Relaxed structures: TiNbCN

In TiNbCN, every N atom was replaced by P or As. Each began in the structure of TiNbCN, and the atoms and the lattice relaxed within its symmetry.

TiNbCN (P4/mmm), relaxed in AM05 (VASP):
{"group": "P4/mmm", "cell": {"a": 3.078, "c": 4.3}, "sites": [["C", "1b", 0, 0, 0.5], ["N", "1c", 0.5, 0.5, 0], ["Nb", "1d", 0.5, 0.5, 0.5], ["Ti", "1a", 0, 0, 0]]}

TiNbCN (P4/mmm), relaxed in r2SCAN+D3(BJ) (our DFT code):
{"group": "P4/mmm", "cell": {"a": 3.091, "c": 4.322}, "sites": [["C", "1b", 0, 0, 0.5], ["N", "1c", 0.5, 0.5, 0], ["Nb", "1d", 0.5, 0.5, 0.5], ["Ti", "1a", 0, 0, 0]]}

TiNbCN (P4/mmm), relaxed in PBE (CP2K):
{"group": "P4/mmm", "cell": {"a": 3.117, "c": 4.357}, "sites": [["C", "1b", 0, 0, 0.5], ["N", "1c", 0.5, 0.5, 0], ["Nb", "1d", 0.5, 0.5, 0.5], ["Ti", "1a", 0, 0, 0]]}

TiNbCP (P4/mmm), unstable to distortion according to a learned potential, relaxed in AM05 (VASP):
{"group": "P4/mmm", "cell": {"a": 3.288, "c": 4.762}, "sites": [["C", "1b", 0, 0, 0.5], ["Nb", "1d", 0.5, 0.5, 0.5], ["P", "1c", 0.5, 0.5, 0], ["Ti", "1a", 0, 0, 0]]}

TiNbCP (P4/mmm), unstable to distortion according to a learned potential, relaxed in r2SCAN+D3(BJ) (our DFT code):
{"group": "P4/mmm", "cell": {"a": 3.305, "c": 4.788}, "sites": [["C", "1b", 0, 0, 0.5], ["Nb", "1d", 0.5, 0.5, 0.5], ["P", "1c", 0.5, 0.5, 0], ["Ti", "1a", 0, 0, 0]]}

TiNbCP (P4/mmm), unstable to distortion according to a learned potential, relaxed in PBE (CP2K):
{"group": "P4/mmm", "cell": {"a": 3.328, "c": 4.831}, "sites": [["C", "1b", 0, 0, 0.5], ["Nb", "1d", 0.5, 0.5, 0.5], ["P", "1c", 0.5, 0.5, 0], ["Ti", "1a", 0, 0, 0]]}

TiNbCAs (P4/mmm), unstable to distortion according to a learned potential, relaxed in AM05 (VASP):
{"group": "P4/mmm", "cell": {"a": 3.357, "c": 4.91}, "sites": [["As", "1c", 0.5, 0.5, 0], ["C", "1b", 0, 0, 0.5], ["Nb", "1d", 0.5, 0.5, 0.5], ["Ti", "1a", 0, 0, 0]]}

TiNbCAs (P4/mmm), unstable to distortion according to a learned potential, relaxed in r2SCAN+D3(BJ) (our DFT code):
{"group": "P4/mmm", "cell": {"a": 3.374, "c": 4.932}, "sites": [["As", "1c", 0.5, 0.5, 0], ["C", "1b", 0, 0, 0.5], ["Nb", "1d", 0.5, 0.5, 0.5], ["Ti", "1a", 0, 0, 0]]}

TiNbCAs (P4/mmm), unstable to distortion according to a learned potential, relaxed in PBE (CP2K):
{"group": "P4/mmm", "cell": {"a": 3.403, "c": 4.988}, "sites": [["As", "1c", 0.5, 0.5, 0], ["C", "1b", 0, 0, 0.5], ["Nb", "1d", 0.5, 0.5, 0.5], ["Ti", "1a", 0, 0, 0]]}
